BaSrAu2P2 (I-4m2)

This crystal was built from SrAuP (I-4m2) by making a 1 + 1 superlattice of Sr and Ba (001) planes (on the ordered crystal's own axes).

How was it computed?
Structure relaxed by r2SCAN in our DFT code. Also run on that structure: the hybrid HSE06 (our DFT code). Relaxed separately: PBEsol (our DFT code) and the machine-learned potential SevenNet-l3i5.

Computing times, on virtual CPUs of a shared Intel Xeon server
Method | k-points | One run
r2SCAN (our DFT code) | 8×8×8 | 3.2 min on 1 CPU
r2SCAN (GPAW) | 8×8×8 | not given
PBEsol (our DFT code) | 8×8×8 | 2.5 min on 1 CPU
r2SCAN+SOC (our DFT code) | 8×8×8 | 5.7 min on 1 CPU
HSE06 (our DFT code) | 8×8×8 | 2 min on 8 CPUs
HSE12s (our DFT code) | 8×8×8 | 2.9 min on 8 CPUs
SevenNet-l3i5 | n/a | under 1 s on 1 CPU
One run is the wall time to compute the 6-atom cell from scratch, at fixed geometry with those k-points, plus any analysis of its bands, orbitals and charges, which differs between methods.

The formation energy's elemental references include orthorhombic P. HSE06 tends to make a metal's bands too wide and its moments too large, so a GGA is often nearer to measurement. The density of states is a broadened average over interpolated bands, and can be 20% or more from the value at the Fermi level itself.

What does the calculation predict?
Formation energy (eV/atom): r2SCAN gives −0.951, PBEsol gives −0.857, SevenNet-l3i5 gives −0.865
Volume per atom (Å³): r2SCAN gives 24.51, PBEsol gives 23.64, SevenNet-l3i5 gives 25.25
Bulk modulus (GPa): SevenNet-l3i5 gives 52
Density of states within 0.4 eV of E_F (states/eV per atom): r2SCAN gives 0.22, HSE06 gives 0.13, PBEsol gives 0.29

It has no band gap in r2SCAN. It has none in HSE06 or HSE12s either.

What is known of its stability?
At 0 K, SevenNet-l3i5 finds no imaginary vibration in a supercell of 24 atoms.

Where are the atoms?
The crystal is tetragonal, I-4m2 (No. 119), with a = 4.408 Å, c = 15.142 Å. Its sites are P 4f (0, 1/2, 0.1743); Ba 2a (0, 0, 0); Sr 2d (1/2, 0, 1/4); Au 4e (0, 0, 0.4089).